Relaxed structures from a DFT study of interstitial W in ZrO2 (P21/c)

They can include metastable forms and reference structures, such as a clean host or a free molecule. Learned potentials proposed many of the starting structures, and made any amorphous part.

A periodic cell (O48WZr24, charge +3, atomic moments summing to 0.9 μB), relaxed in r2SCAN:
73
Lattice="6.0144 -5.2253 -5.2696 6.0144 5.2253 -5.2696 3.4302 0 10.5104" pbc="T T T"
O 8.505 0.809 -7.121
Zr 10.214 -0.238 -6.747
Zr 7.308 2.217 -6.378
O 9.043 -1.718 -6.047
O 10.923 1.236 -5.353
O 6.246 -1.363 -5.164
O 11.425 -1.311 -5.151
O 6.342 3.794 -5.042
O 8.199 -3.695 -4.586
O 8.16 1.631 -4.512
Zr 9.873 -2.442 -4.19
Zr 9.86 2.739 -4.166
Zr 6.969 0.144 -3.766
Zr 12.092 0.176 -3.774
Zr 6.722 -5.035 -3.449
O 8.653 -0.994 -3.448
O 5.397 1.308 -2.786
O 10.519 1.298 -2.772
O 5.227 -3.818 -2.671
O 5.898 -1.373 -2.546
O 11.023 -1.377 -2.549
O 5.744 3.845 -2.454
O 7.699 0.833 -1.868
O 12.823 0.856 -1.856
O 7.677 -4.36 -1.765
O 2.642 0.986 -1.844
Zr 9.418 -0.272 -1.563
Zr 4.426 -0.215 -1.614
Zr 14.467 -0.241 -1.567
Zr 6.506 2.349 -1.151
Zr 6.484 -2.815 -1.053
O 8.248 3.446 -0.956
O 3.089 -1.794 -0.872
O 8.219 -1.756 -0.817
W 1.874 -0.211 -0.387
O 4.952 1.239 -0.153
O 10.072 1.233 -0.161
O 5.388 -1.311 0.097
O 10.565 -1.303 0.079
O 12.421 1.694 0.749
O 7.243 -3.507 0.825
O 7.235 1.702 0.751
Zr 8.922 2.742 0.966
Zr 8.962 -2.39 1.082
O 2.567 -0.841 1.522
Zr 6.03 0.183 1.499
Zr 11.222 0.191 1.465
O 7.747 -0.891 1.79
O 12.941 -0.905 1.787
O 7.931 4.337 1.786
O 9.685 -3.829 2.481
O 4.455 1.308 2.498
O 9.637 1.449 2.467
O 4.881 -1.367 2.723
O 10.079 -1.269 2.695
O 6.78 0.86 3.4
Zr 3.419 -0.19 3.74
Zr 8.468 -0.241 3.698
Zr 5.607 -2.856 4.131
Zr 10.739 -2.703 4.085
Zr 5.622 2.385 4.131
O 7.351 -1.779 4.416
O 7.399 3.433 4.437
O 9.416 -4.162 5.107
O 4.056 1.239 5.121
O 9.198 1.165 5.122
O 4.527 -1.295 5.415
O 6.384 1.703 6.049
Zr 8.061 -2.379 6.36
Zr 8.084 2.781 6.361
Zr 5.185 0.229 6.74
O 6.952 -0.869 7.057
O 4.387 -1.08 8.378

A periodic cell (O48WZr24, charge +6), relaxed in HSE06:
73
Lattice="6.0144 -5.2253 -5.2696 6.0144 5.2253 -5.2696 3.4302 0 10.5104" pbc="T T T"
Zr 10.571 -0.227 -7.316
O 8.598 0.771 -6.746
O 9.025 -1.437 -5.95
O 10.747 1.305 -5.6
O 6.271 3.944 -5.187
O 6.239 -1.252 -5.129
O 11.112 -1.029 -5.065
W 9.294 0.185 -4.991
O 8.179 -3.459 -4.518
O 8.143 1.556 -4.458
Zr 9.954 -2.633 -4.105
Zr 12.229 0.181 -3.696
O 8.608 -0.868 -3.574
Zr 6.61 0.155 -3.618
O 10.269 1.021 -3.23
O 5.477 -3.899 -2.877
O 5.257 1.324 -2.709
O 5.951 3.763 -2.618
O 10.896 -1.466 -2.503
O 5.768 -1.364 -2.491
O 7.696 -4.361 -1.883
O 7.674 0.828 -1.899
O 12.709 0.867 -1.828
O 2.516 0.963 -1.818
Zr 9.456 -0.252 -1.523
Zr 4.155 -0.204 -1.496
Zr 14.548 -0.216 -1.516
Zr 6.593 -2.817 -1.146
Zr 6.606 2.287 -1.122
O 8.232 -1.733 -0.877
O 8.174 3.518 -0.752
O 2.986 -1.688 -0.706
O 10.105 1.248 -0.206
O 4.957 1.33 -0.107
O 10.519 -1.288 0.106
O 5.395 -1.247 0.119
O 7.183 -3.498 0.736
O 7.303 1.673 0.763
O 12.402 1.701 0.925
Zr 8.985 -2.445 1.082
Zr 3.924 -2.244 1.13
Zr 8.998 2.812 1.101
Zr 1.071 0.224 1.411
Zr 11.142 0.144 1.451
Zr 6.182 0.172 1.546
O 12.917 -0.928 1.746
O 7.828 -0.949 1.85
O 2.674 -0.911 1.859
O 7.795 4.279 1.87
O 9.605 -3.883 2.498
O 4.554 1.194 2.533
O 9.757 1.327 2.506
O 10.155 -1.345 2.724
O 10.094 3.893 2.742
O 4.97 -1.499 2.787
O 6.898 0.876 3.404
Zr 8.58 -0.221 3.717
Zr 3.392 -0.249 3.782
Zr 10.724 -2.818 4.114
Zr 10.733 2.491 4.11
Zr 5.648 2.331 4.153
Zr 5.711 -2.768 4.291
O 7.346 3.485 4.44
O 7.378 -1.718 4.513
O 9.251 -3.943 5.092
O 4.048 1.25 5.145
O 9.236 1.284 5.159
O 4.525 -1.289 5.407
O 6.391 1.683 6.027
Zr 8.096 2.737 6.239
Zr 8.084 -2.383 6.36
Zr 5.186 0.223 6.796
O 6.904 -0.888 7.139

A periodic cell (O48WZr24, charge +5, net moment 1 μB), relaxed in HSE06:
73
Lattice="6.0144 -5.2253 -5.2696 6.0144 5.2253 -5.2696 3.4302 0 10.5104" pbc="T T T"
Zr 10.519 -0.244 -7.213
O 8.621 0.784 -6.777
Zr 7.314 -2.817 -6.374
Zr 7.311 2.468 -6.402
O 9.011 -1.498 -5.938
O 10.809 1.339 -5.537
O 6.27 3.942 -5.199
O 6.236 -1.259 -5.121
O 11.176 -1.064 -5.119
W 9.328 0.195 -4.973
O 8.172 -3.509 -4.505
O 8.129 1.586 -4.489
Zr 9.926 -2.615 -4.121
Zr 12.219 0.185 -3.717
O 8.605 -0.906 -3.566
Zr 6.633 0.16 -3.626
O 10.251 1.021 -3.217
O 5.45 -3.91 -2.848
O 5.261 1.323 -2.72
O 5.939 3.768 -2.622
O 10.901 -1.461 -2.519
O 5.775 -1.361 -2.49
O 7.691 -4.364 -1.863
O 7.663 0.836 -1.89
O 12.708 0.866 -1.839
O 2.52 0.959 -1.824
Zr 9.439 -0.258 -1.531
Zr 4.163 -0.201 -1.499
Zr 14.553 -0.215 -1.53
Zr 6.571 -2.83 -1.138
Zr 6.585 2.312 -1.125
O 8.228 -1.736 -0.865
O 8.188 3.506 -0.766
O 2.997 -1.686 -0.722
O 10.101 1.247 -0.209
O 4.952 1.326 -0.113
O 10.528 -1.284 0.105
O 5.395 -1.233 0.122
O 7.206 -3.494 0.752
O 7.289 1.697 0.774
O 12.392 1.712 0.913
Zr 8.99 -2.438 1.086
Zr 3.909 -2.238 1.123
Zr 9.004 2.813 1.092
Zr 1.018 0.206 1.437
Zr 11.165 0.14 1.466
Zr 6.175 0.186 1.54
O 12.932 -0.921 1.74
O 7.83 -0.933 1.843
O 7.801 4.297 1.848
O 2.663 -0.902 1.857
O 9.612 -3.885 2.499
O 4.546 1.204 2.527
O 9.754 1.326 2.502
O 10.156 -1.346 2.732
O 10.099 3.889 2.734
O 4.969 -1.497 2.781
O 6.887 0.866 3.413
Zr 8.579 -0.225 3.721
Zr 3.39 -0.243 3.774
Zr 5.648 2.338 4.148
Zr 5.708 -2.774 4.285
O 7.351 3.483 4.423
O 7.382 -1.731 4.506
O 9.239 -3.948 5.1
O 4.052 1.254 5.143
O 9.227 1.279 5.155
O 4.531 -1.283 5.399
O 6.391 1.696 6.027
Zr 8.101 2.76 6.246
Zr 8.091 -2.399 6.369
Zr 5.192 0.227 6.793
O 6.912 -0.886 7.127

A periodic cell (O48WZr24, charge +4), relaxed in HSE06:
73
Lattice="6.0144 -5.2253 -5.2696 6.0144 5.2253 -5.2696 3.4302 0 10.5104" pbc="T T T"
O 8.476 0.833 -7.05
Zr 10.166 -0.26 -6.762
Zr 7.338 2.382 -6.426
O 9.028 -1.81 -6.091
O 10.963 1.195 -5.349
O 6.677 4.191 -5.271
O 11.376 -1.36 -5.185
O 6.238 -1.197 -5.203
O 8.172 1.807 -4.461
O 8.049 -3.489 -4.398
Zr 9.995 2.644 -4.174
Zr 9.862 -2.383 -4.126
Zr 7.033 0.257 -3.788
Zr 12.121 0.147 -3.74
Zr 6.598 -4.925 -3.573
O 8.724 -0.835 -3.501
O 5.199 -3.81 -2.658
O 5.4 1.337 -2.727
O 10.554 1.297 -2.741
O 5.989 -1.417 -2.624
O 5.786 3.888 -2.554
O 11.016 -1.358 -2.52
O 7.649 -4.432 -1.852
O 7.67 0.831 -1.832
O 12.855 0.855 -1.843
Zr 4.589 -0.302 -1.71
O 2.369 0.792 -1.674
Zr 14.581 -0.174 -1.595
Zr 9.418 -0.227 -1.53
Zr 6.558 -2.865 -1.07
Zr 6.588 2.448 -1.141
O 3.137 -1.738 -0.883
O 8.256 3.463 -0.928
O 8.281 -1.795 -0.847
O 10.058 1.266 -0.14
W 2.585 -0.001 -0.005
O 4.498 1.027 -0.006
O 5.489 -1.342 0.058
O 10.573 -1.266 0.099
O 7.108 1.746 0.736
O 7.273 -3.521 0.805
O 12.35 1.793 0.806
Zr 8.967 -2.381 1.08
Zr 8.965 2.789 1.06
Zr 11.213 0.225 1.489
Zr 6.05 0.173 1.554
O 2.798 -0.797 1.662
O 7.775 -0.856 1.802
O 12.963 -0.831 1.79
O 7.818 4.32 1.791
O 9.669 -3.856 2.503
O 9.615 1.356 2.479
O 4.485 1.356 2.565
O 4.946 -1.37 2.725
O 10.077 -1.299 2.7
O 10.131 3.868 2.664
O 6.799 0.904 3.437
Zr 8.509 -0.149 3.699
Zr 3.455 -0.168 3.751
Zr 5.649 -2.846 4.149
Zr 10.635 -2.647 4.133
Zr 5.652 2.435 4.17
O 7.342 -1.706 4.424
O 7.506 3.478 4.491
O 4.101 1.262 5.15
O 9.255 1.357 5.143
O 9.127 -3.885 5.169
O 4.501 -1.263 5.349
O 6.363 1.761 6.156
Zr 8.059 -2.362 6.299
Zr 8.032 2.777 6.367
Zr 5.148 0.168 6.747
O 6.967 -0.795 7.081

A periodic cell (O48WZr24, charge +3, net moment 1 μB), relaxed in HSE06:
73
Lattice="6.0144 -5.2253 -5.2696 6.0144 5.2253 -5.2696 3.4302 0 10.5104" pbc="T T T"
O 8.543 0.872 -7.126
Zr 10.166 -0.245 -6.827
Zr 7.351 -2.839 -6.386
Zr 7.336 2.369 -6.389
O 9.111 -1.772 -6.063
W 13.035 -0.217 -5.66
O 11.155 1.046 -5.429
O 6.26 -1.302 -5.164
O 6.236 3.933 -5.096
O 11.491 -1.438 -5.044
O 8.116 -3.534 -4.482
O 8.137 1.68 -4.518
Zr 9.802 -2.441 -4.162
Zr 9.771 2.852 -4.153
Zr 6.937 0.191 -3.782
Zr 11.885 0.19 -3.461
O 8.642 -0.921 -3.447
O 5.41 -3.824 -2.78
O 5.366 1.454 -2.795
O 10.394 1.408 -2.688
O 10.892 -1.375 -2.458
O 5.776 -1.267 -2.547
O 6.101 4.153 -2.123
O 7.655 0.821 -1.876
O 2.501 0.878 -1.867
O 7.792 -4.243 -1.85
O 12.84 0.879 -1.791
Zr 4.169 -0.244 -1.553
Zr 9.349 -0.239 -1.49
Zr 14.584 -0.186 -1.541
Zr 6.453 -2.703 -1.158
Zr 6.455 2.212 -1.118
O 8.238 3.438 -0.875
O 3.043 -1.757 -0.811
O 8.175 -1.705 -0.776
O 4.923 1.16 -0.139
O 10.073 1.237 -0.099
O 5.371 -1.373 0.104
O 10.546 -1.312 0.118
O 7.34 -3.697 0.663
O 7.308 1.615 0.732
O 12.407 1.703 0.797
Zr 9.002 -2.442 1.068
Zr 8.994 2.74 1.088
Zr 6.113 0.144 1.499
Zr 0.897 0.231 1.494
Zr 11.231 0.179 1.487
O 7.711 4.373 1.513
O 7.784 -1.003 1.826
O 2.652 -0.877 1.826
O 13.071 -0.913 1.792
O 9.622 -3.919 2.481
O 4.54 1.308 2.472
O 9.671 1.298 2.481
O 5.02 -1.363 2.722
O 10.148 -1.377 2.72
O 10.018 3.859 2.719
O 6.846 0.848 3.374
Zr 8.55 -0.274 3.693
Zr 3.558 -0.213 3.651
Zr 5.648 2.349 4.11
Zr 5.628 -2.817 4.208
O 7.375 3.462 4.319
O 7.348 -1.739 4.461
O 9.227 -3.986 5.101
O 4.105 1.239 5.102
O 9.223 1.235 5.089
O 4.521 -1.313 5.361
O 6.386 1.683 5.989
Zr 8.056 2.738 6.215
Zr 8.096 -2.387 6.339
Zr 5.174 0.185 6.761
O 6.875 -0.907 7.069

A periodic cell (O48WZr24, charge +2), relaxed in HSE06:
73
Lattice="6.0144 -5.2253 -5.2696 6.0144 5.2253 -5.2696 3.4302 0 10.5104" pbc="T T T"
O 8.634 0.997 -7.229
Zr 10.317 -0.192 -6.96
Zr 7.349 -2.813 -6.364
Zr 7.38 2.368 -6.416
O 8.949 -1.431 -5.817
O 10.954 1.306 -5.431
O 11.316 -1.203 -5.175
O 6.258 3.919 -5.15
O 6.186 -1.294 -5.128
O 8.168 -3.669 -4.604
O 8.315 1.43 -4.52
W 9.749 -0.034 -4.313
Zr 9.825 -2.624 -4.175
Zr 6.783 0.155 -3.697
Zr 12.295 0.261 -3.731
O 8.379 -1.145 -3.262
O 10.504 1.348 -2.865
O 5.399 -3.9 -2.81
O 5.319 1.325 -2.764
O 10.788 -1.205 -2.721
O 5.841 3.855 -2.56
O 5.75 -1.341 -2.486
O 7.75 -4.259 -1.91
O 12.906 0.93 -1.874
O 2.603 1.031 -1.912
O 7.69 0.965 -1.908
Zr 4.207 -0.213 -1.528
Zr 9.325 -0.228 -1.484
Zr 14.613 -0.238 -1.519
Zr 6.538 -2.819 -1.127
Zr 6.511 2.404 -1.111
O 2.995 -1.659 -0.71
O 8.147 -1.633 -0.692
O 8.164 3.572 -0.748
O 10.079 1.272 -0.152
O 4.952 1.27 -0.128
O 10.559 -1.287 0.06
O 5.39 -1.244 0.127
O 7.35 -3.501 0.717
O 7.293 1.696 0.747
O 12.434 1.655 0.709
Zr 9.024 -2.389 1.102
Zr 3.878 -2.272 1.109
Zr 9.009 2.81 1.088
Zr 0.918 0.188 1.506
Zr 6.146 0.211 1.536
Zr 11.213 0.213 1.487
O 12.865 -1.012 1.846
O 2.594 -0.96 1.9
O 7.791 -0.934 1.879
O 7.828 4.258 1.892
O 9.667 -3.897 2.501
O 9.671 1.321 2.488
O 4.573 1.312 2.555
O 10.132 -1.335 2.741
O 4.965 -1.335 2.756
O 10.157 3.865 2.753
O 6.907 0.942 3.382
Zr 8.547 -0.23 3.731
Zr 3.393 -0.224 3.759
Zr 5.652 -2.836 4.143
Zr 5.66 2.372 4.163
O 7.302 -1.689 4.481
O 7.317 3.549 4.471
O 9.239 -3.95 5.104
O 4.076 1.277 5.141
O 9.288 1.275 5.136
O 4.526 -1.282 5.377
O 6.442 1.643 5.946
Zr 8.066 -2.41 6.345
Zr 8.108 2.807 6.319
Zr 5.205 0.221 6.773
O 6.868 -0.941 7.131

A periodic cell (O48WZr24, charge +1, net moment 1 μB), relaxed in HSE06:
73
Lattice="6.0144 -5.2253 -5.2696 6.0144 5.2253 -5.2696 3.4302 0 10.5104" pbc="T T T"
O 8.604 0.988 -7.197
Zr 10.342 -0.182 -6.996
Zr 7.364 -2.812 -6.359
Zr 7.367 2.387 -6.402
O 8.952 -1.473 -5.895
O 10.94 1.357 -5.494
O 6.271 3.94 -5.162
O 6.199 -1.294 -5.125
O 11.279 -1.184 -5.138
O 8.174 -3.617 -4.571
W 9.606 0.084 -4.52
O 8.172 1.651 -4.423
Zr 9.856 -2.554 -4.144
Zr 6.851 0.148 -3.692
Zr 12.199 0.221 -3.717
O 8.458 -1.155 -3.282
O 10.447 1.293 -2.908
O 5.419 -3.89 -2.839
O 5.342 1.325 -2.756
O 5.873 3.839 -2.564
O 5.766 -1.351 -2.487
O 10.952 -1.378 -2.477
O 7.727 -4.293 -1.878
O 2.586 0.996 -1.888
O 7.692 0.876 -1.844
O 12.848 0.892 -1.847
Zr 9.399 -0.282 -1.489
Zr 4.231 -0.202 -1.531
Zr 14.594 -0.234 -1.534
Zr 6.532 -2.826 -1.123
Zr 6.527 2.368 -1.131
O 8.188 3.531 -0.783
O 3.016 -1.657 -0.746
O 8.19 -1.692 -0.724
O 10.088 1.258 -0.167
O 4.948 1.293 -0.133
O 10.541 -1.288 0.127
O 5.402 -1.217 0.118
O 12.42 1.687 0.74
O 7.286 -3.506 0.767
O 7.271 1.723 0.772
Zr 8.996 -2.406 1.118
Zr 3.865 -2.27 1.095
Zr 8.998 2.821 1.084
Zr 0.942 0.202 1.489
Zr 6.13 0.217 1.531
Zr 11.207 0.214 1.498
O 12.894 -0.973 1.791
O 2.634 -0.897 1.874
O 7.794 -0.915 1.856
O 7.821 4.287 1.858
O 9.66 -3.896 2.498
O 4.547 1.278 2.543
O 9.655 1.331 2.479
O 10.143 3.872 2.743
O 4.971 -1.369 2.754
O 10.122 -1.336 2.753
O 6.878 0.905 3.404
Zr 8.553 -0.225 3.732
Zr 3.398 -0.221 3.753
Zr 5.655 -2.833 4.154
Zr 5.659 2.374 4.157
O 7.323 -1.712 4.464
O 7.366 3.503 4.454
O 9.24 -3.952 5.093
O 4.074 1.268 5.147
O 9.263 1.263 5.115
O 4.531 -1.282 5.375
O 6.437 1.671 6.006
Zr 8.083 -2.4 6.345
Zr 8.133 2.798 6.317
Zr 5.211 0.228 6.777
O 6.89 -0.919 7.11

A periodic cell (O48WZr24), relaxed in HSE06:
73
Lattice="6.0144 -5.2253 -5.2696 6.0144 5.2253 -5.2696 3.4302 0 10.5104" pbc="T T T"
O 8.589 1.009 -7.239
Zr 10.311 -0.156 -6.985
Zr 7.369 -2.81 -6.351
Zr 7.368 2.386 -6.4
O 8.943 -1.468 -5.904
O 10.925 1.37 -5.497
O 11.274 -1.184 -5.163
O 6.283 3.948 -5.156
O 6.194 -1.298 -5.133
O 8.182 -3.607 -4.563
W 9.593 0.097 -4.511
O 8.157 1.685 -4.433
Zr 9.88 -2.517 -4.121
Zr 6.875 0.144 -3.69
Zr 12.142 0.182 -3.683
O 8.427 -1.195 -3.289
O 10.457 1.365 -2.882
O 5.417 -3.881 -2.841
O 5.341 1.332 -2.747
O 5.864 3.852 -2.561
O 5.757 -1.352 -2.484
O 11.079 -1.449 -2.422
O 7.724 -4.299 -1.871
O 2.58 0.987 -1.877
O 7.692 0.869 -1.843
O 12.843 0.874 -1.822
Zr 9.443 -0.292 -1.602
Zr 4.238 -0.198 -1.53
Zr 14.588 -0.238 -1.538
Zr 6.539 -2.823 -1.111
Zr 6.522 2.368 -1.138
O 3.02 -1.653 -0.755
O 8.193 3.519 -0.795
O 8.203 -1.703 -0.741
O 10.088 1.249 -0.178
O 4.945 1.298 -0.13
O 10.546 -1.3 0.116
O 5.404 -1.208 0.118
O 12.415 1.693 0.731
O 7.263 -3.513 0.782
O 7.259 1.732 0.775
Zr 8.978 -2.404 1.099
Zr 3.865 -2.266 1.094
Zr 8.992 2.816 1.08
Zr 0.943 0.215 1.491
Zr 6.122 0.221 1.534
Zr 11.191 0.212 1.469
O 12.892 -0.962 1.781
O 7.789 -0.913 1.849
O 2.633 -0.889 1.873
O 7.83 4.28 1.857
O 9.657 -3.893 2.502
O 9.642 1.328 2.471
O 4.541 1.271 2.552
O 10.121 -1.336 2.745
O 10.148 3.871 2.744
O 4.977 -1.342 2.755
O 6.883 0.89 3.409
Zr 8.559 -0.232 3.728
Zr 3.398 -0.221 3.751
Zr 5.643 -2.837 4.145
Zr 5.672 2.346 4.186
O 7.323 -1.716 4.455
O 7.396 3.48 4.465
O 9.24 -3.951 5.095
O 9.263 1.259 5.11
O 4.074 1.252 5.161
O 4.531 -1.286 5.375
O 6.447 1.664 6.042
Zr 8.078 -2.397 6.342
Zr 8.145 2.807 6.331
Zr 5.203 0.225 6.79
O 6.887 -0.918 7.107

A periodic cell (O48WZr24, charge +6), relaxed in DD-RSH-CAM:
73
Lattice="6.0144 -5.2253 -5.2696 6.0144 5.2253 -5.2696 3.4302 0 10.5104" pbc="T T T"
Zr 10.563 -0.216 -7.34
O 8.618 0.785 -6.743
Zr 7.305 2.491 -6.4
O 9.02 -1.412 -5.94
O 10.749 1.299 -5.609
O 6.259 3.938 -5.18
O 6.224 -1.258 -5.121
O 11.092 -1.021 -5.036
W 9.308 0.187 -4.984
O 8.201 -3.482 -4.55
O 8.154 1.542 -4.467
Zr 9.952 -2.633 -4.097
Zr 12.235 0.183 -3.695
O 8.614 -0.865 -3.576
Zr 6.617 0.146 -3.621
O 10.277 1.018 -3.248
O 5.484 -3.905 -2.891
O 5.27 1.312 -2.719
O 5.931 3.76 -2.607
O 10.876 -1.473 -2.483
O 5.762 -1.361 -2.487
O 7.718 -4.329 -1.913
O 7.684 0.837 -1.92
O 12.721 0.894 -1.85
O 2.531 0.981 -1.844
Zr 9.446 -0.257 -1.524
Zr 4.151 -0.204 -1.495
Zr 14.546 -0.223 -1.511
Zr 6.596 -2.82 -1.153
Zr 6.62 2.281 -1.131
O 8.211 -1.715 -0.856
O 2.968 -1.662 -0.677
O 8.156 3.541 -0.729
O 10.121 1.243 -0.22
O 4.972 1.353 -0.114
O 10.498 -1.288 0.12
O 5.379 -1.239 0.131
O 7.195 -3.522 0.707
O 7.332 1.642 0.733
O 12.418 1.681 0.905
Zr 8.98 -2.445 1.085
Zr 3.917 -2.231 1.137
Zr 8.992 2.817 1.104
Zr 11.141 0.143 1.447
Zr 1.073 0.228 1.408
Zr 6.196 0.178 1.539
O 12.902 -0.946 1.759
O 7.809 -0.978 1.879
O 2.654 -0.925 1.885
O 7.775 4.257 1.896
O 9.62 -3.885 2.485
O 4.572 1.188 2.52
O 9.775 1.328 2.497
O 10.141 -1.339 2.735
O 4.947 -1.504 2.802
O 10.079 3.893 2.755
O 6.919 0.902 3.375
Zr 8.576 -0.224 3.721
Zr 3.386 -0.25 3.784
Zr 10.726 -2.823 4.107
Zr 5.654 2.326 4.151
Zr 5.713 -2.765 4.297
O 7.356 -1.686 4.547
O 7.329 3.505 4.465
O 9.269 -3.945 5.076
O 4.064 1.252 5.134
O 9.248 1.286 5.157
O 4.51 -1.294 5.419
O 6.411 1.651 6.002
Zr 8.094 2.734 6.235
Zr 8.081 -2.379 6.367
Zr 5.189 0.222 6.795
O 6.886 -0.915 7.172

A periodic cell (O48WZr24, charge +5, net moment 1 μB), relaxed in DD-RSH-CAM:
73
Lattice="6.0144 -5.2253 -5.2696 6.0144 5.2253 -5.2696 3.4302 0 10.5104" pbc="T T T"
Zr 10.516 -0.248 -7.223
O 8.64 0.802 -6.786
Zr 7.322 -2.818 -6.375
Zr 7.316 2.468 -6.402
O 9 -1.479 -5.923
O 10.816 1.346 -5.55
O 6.255 3.938 -5.191
O 6.216 -1.262 -5.113
O 11.156 -1.053 -5.099
W 9.334 0.201 -4.964
O 8.193 -3.537 -4.532
O 8.131 1.582 -4.501
Zr 9.924 -2.615 -4.12
Zr 12.224 0.187 -3.718
O 8.605 -0.91 -3.558
Zr 6.637 0.158 -3.63
O 10.263 1.016 -3.234
O 5.457 -3.918 -2.857
O 5.274 1.314 -2.729
O 5.93 3.761 -2.615
O 10.882 -1.467 -2.5
O 5.77 -1.36 -2.486
O 7.714 -4.33 -1.894
O 7.676 0.847 -1.912
O 12.722 0.894 -1.864
O 2.536 0.978 -1.851
Zr 9.435 -0.26 -1.532
Zr 4.162 -0.2 -1.501
Zr 14.551 -0.22 -1.525
Zr 6.579 -2.83 -1.145
Zr 6.597 2.308 -1.135
O 8.209 -1.712 -0.843
O 2.98 -1.655 -0.693
O 8.171 3.533 -0.739
O 10.117 1.246 -0.224
O 4.968 1.345 -0.122
O 10.507 -1.286 0.12
O 5.379 -1.225 0.134
O 7.223 -3.523 0.719
O 7.319 1.662 0.74
O 12.41 1.689 0.89
Zr 8.985 -2.438 1.086
Zr 3.901 -2.23 1.127
Zr 8.998 2.815 1.099
Zr 1.019 0.206 1.437
Zr 11.167 0.138 1.461
Zr 6.187 0.19 1.533
O 12.912 -0.945 1.762
O 7.809 -0.967 1.873
O 2.643 -0.92 1.885
O 7.78 4.27 1.879
O 9.628 -3.885 2.487
O 4.565 1.196 2.511
O 9.774 1.323 2.494
O 10.139 -1.341 2.744
O 10.082 3.892 2.746
O 4.943 -1.503 2.795
O 6.907 0.896 3.38
Zr 8.569 -0.229 3.725
Zr 3.386 -0.243 3.775
Zr 5.654 2.333 4.145
Zr 5.711 -2.773 4.288
O 7.358 -1.698 4.541
O 7.332 3.508 4.454
O 9.258 -3.946 5.087
O 4.069 1.255 5.131
O 9.237 1.282 5.145
O 4.515 -1.288 5.412
O 6.411 1.663 5.999
Zr 8.098 2.759 6.249
Zr 8.087 -2.395 6.375
Zr 5.197 0.227 6.792
O 6.891 -0.915 7.161

A periodic cell (O48WZr24, charge +4), relaxed in DD-RSH-CAM:
73
Lattice="6.0144 -5.2253 -5.2696 6.0144 5.2253 -5.2696 3.4302 0 10.5104" pbc="T T T"
O 8.496 0.856 -7.083
Zr 10.163 -0.264 -6.766
Zr 7.346 2.38 -6.426
O 9.007 -1.778 -6.061
O 10.977 1.196 -5.358
O 6.682 4.2 -5.274
O 11.365 -1.367 -5.178
O 6.223 -1.199 -5.193
O 8.193 1.776 -4.491
O 8.053 -3.493 -4.412
Zr 9.997 2.638 -4.176
Zr 9.855 -2.381 -4.125
Zr 7.038 0.262 -3.786
Zr 12.128 0.15 -3.741
Zr 6.609 -4.924 -3.573
O 8.704 -0.858 -3.468
O 10.573 1.292 -2.753
O 5.212 -3.813 -2.669
O 5.407 1.328 -2.724
O 5.974 -1.412 -2.612
O 5.779 3.895 -2.557
O 11.002 -1.357 -2.51
O 7.665 -4.412 -1.874
O 7.7 0.871 -1.865
O 12.876 0.878 -1.872
Zr 4.575 -0.303 -1.707
O 2.367 0.801 -1.676
Zr 14.583 -0.173 -1.597
Zr 9.417 -0.226 -1.529
Zr 6.564 -2.867 -1.067
Zr 6.598 2.455 -1.146
O 3.133 -1.735 -0.871
O 8.24 3.493 -0.903
O 8.261 -1.763 -0.816
O 10.073 1.27 -0.15
W 2.587 -0.001 -0.007
O 4.496 1.02 -0.004
O 5.48 -1.353 0.066
O 10.558 -1.271 0.109
O 7.114 1.719 0.704
O 7.296 -3.549 0.777
O 12.37 1.761 0.775
Zr 8.962 -2.377 1.086
Zr 8.961 2.789 1.062
Zr 11.214 0.225 1.488
Zr 6.048 0.171 1.557
O 2.8 -0.805 1.663
O 7.754 -0.88 1.831
O 12.933 -0.871 1.823
O 7.798 4.288 1.82
O 9.682 -3.86 2.491
O 9.629 1.355 2.469
O 4.498 1.353 2.561
O 4.934 -1.366 2.737
O 10.058 -1.294 2.711
O 10.118 3.87 2.668
O 6.818 0.936 3.408
Zr 8.503 -0.152 3.7
Zr 3.455 -0.167 3.751
Zr 5.654 -2.851 4.142
Zr 10.633 -2.64 4.134
Zr 5.656 2.435 4.167
O 7.319 -1.678 4.451
O 7.499 3.504 4.523
O 4.118 1.262 5.136
O 9.265 1.364 5.137
O 9.137 -3.874 5.162
O 4.485 -1.263 5.363
O 6.379 1.731 6.131
Zr 8.052 -2.361 6.295
Zr 8.022 2.771 6.373
Zr 5.147 0.167 6.747
O 6.952 -0.815 7.103
